Relaxed structures: HfSnSe2Te2

Sheets with different numbers of (100) layers were taken from layered HfSnSe2Te2, stacked as in the bulk. Indices refer to the conventional cell of the ordered crystal (P2/m). Each sheet stands free in vacuum, and its atoms and in-plane lattice relaxed.

A sheet of HfSnSe2Te2 (P2/m), 1 layer, relaxed in rVV10:
6
Lattice="3.8371 0 0 0 7.1679 0 0 0 16.7246" pbc="T T F"
Te 0 4.868 6.479
Se 1.919 1.131 6.834
Hf 0 0 8.362
Sn 1.919 3.584 8.362
Se 1.919 6.037 9.891
Te 0 2.3 10.246

A sheet of HfSnSe2Te2 (P2/m), 2 layers, relaxed in rVV10:
12
Lattice="3.8395 0 0 0 7.2129 0 0 0 23.273" pbc="T T F"
Te 0 4.978 6.429
Se 1.92 1.198 6.802
Hf 0 0.059 8.301
Sn 1.92 3.684 8.328
Se 1.92 6.12 9.836
Te 0 2.367 10.194
Te 0 0.039 13.079
Se 1.92 3.498 13.437
Sn 1.92 5.934 14.945
Hf 0 2.346 14.972
Se 1.92 1.207 16.471
Te 0 4.64 16.844
